Relaxed structures: KFeCr2O8

Biaxial strain was applied to KFeCr2O8 in the (001) plane. Positive strain is tensile. Indices refer to the conventional cell of the ordered crystal (C2/m). The atoms and the rest of the lattice relaxed, so that the only stress is the imposed one.

KFeCr2O8 (C2/m), spin-polarized, relaxed in PBE (VASP):
{"group": "C2/m", "cell": {"a": 8.945, "b": 5.529, "c": 7.835, "beta": 93.03}, "sites": [["Cr", "4i", 0.1363, 0.5, 0.792], ["Fe", "2a", 0, 0, 0], ["K", "2c", 0, 0, 0.5], ["O", "4i", 0.1888, 0.5, 0.5975], ["O", "4i", 0.2165, 0, 0.0706], ["O", "8j", 0.0333, 0.2503, 0.8217]]}

KFeCr2O8 (C2/m), -2% biaxial strain in the (001) plane, spin-polarized, relaxed in PBE (VASP):
{"group": "C2/m", "cell": {"a": 8.766, "b": 5.418, "c": 7.978, "beta": 93.92}, "sites": [["Cr", "4i", 0.1323, 0.5, 0.7937], ["Fe", "2a", 0, 0, 0], ["K", "2c", 0, 0, 0.5], ["O", "4i", 0.1894, 0.5, 0.6048], ["O", "4i", 0.2218, 0, 0.0632], ["O", "8j", 0.0255, 0.2477, 0.8198]]}

KFeCr2O8 (C2/m), -1% biaxial strain in the (001) plane, spin-polarized, relaxed in PBE (VASP):
{"group": "C2/m", "cell": {"a": 8.855, "b": 5.473, "c": 7.905, "beta": 93.46}, "sites": [["Cr", "4i", 0.1343, 0.5, 0.7928], ["Fe", "2a", 0, 0, 0], ["K", "2c", 0, 0, 0.5], ["O", "4i", 0.1892, 0.5, 0.6012], ["O", "4i", 0.2191, 0, 0.0668], ["O", "8j", 0.0294, 0.249, 0.8207]]}

KFeCr2O8 (C2/m), +1% biaxial strain in the (001) plane, spin-polarized, relaxed in PBE (VASP):
{"group": "C2/m", "cell": {"a": 9.034, "b": 5.584, "c": 7.763, "beta": 92.57}, "sites": [["Cr", "4i", 0.1385, 0.5, 0.7909], ["Fe", "2a", 0, 0, 0], ["K", "2c", 0, 0, 0.5], ["O", "4i", 0.1883, 0.5, 0.5934], ["O", "4i", 0.2134, 0, 0.0751], ["O", "8j", 0.0374, 0.2516, 0.8228]]}

KFeCr2O8 (C2/m), +2% biaxial strain in the (001) plane, spin-polarized, relaxed in PBE (VASP):
{"group": "C2/m", "cell": {"a": 9.124, "b": 5.639, "c": 7.685, "beta": 92.13}, "sites": [["Cr", "4i", 0.1408, 0.5, 0.7891], ["Fe", "2a", 0, 0, 0], ["K", "2c", 0, 0, 0.5], ["O", "4i", 0.1873, 0.5, 0.5882], ["O", "4i", 0.2098, 0, 0.0809], ["O", "8j", 0.0418, 0.2529, 0.8238]]}

KFeCr2O8 (C2/m), +2% biaxial strain in the (001) plane, other dimensions held, spin-polarized, relaxed in PBE (VASP):
{"group": "C2/m", "cell": {"a": 9.123, "b": 5.639, "c": 7.835, "beta": 93.11}, "sites": [["Cr", "4i", 0.1384, 0.5, 0.7926], ["Fe", "2a", 0, 0, 0], ["K", "2c", 0, 0, 0.5], ["O", "4i", 0.1834, 0.5, 0.5957], ["O", "4i", 0.211, 0, 0.0787], ["O", "8j", 0.0397, 0.2529, 0.8262]]}
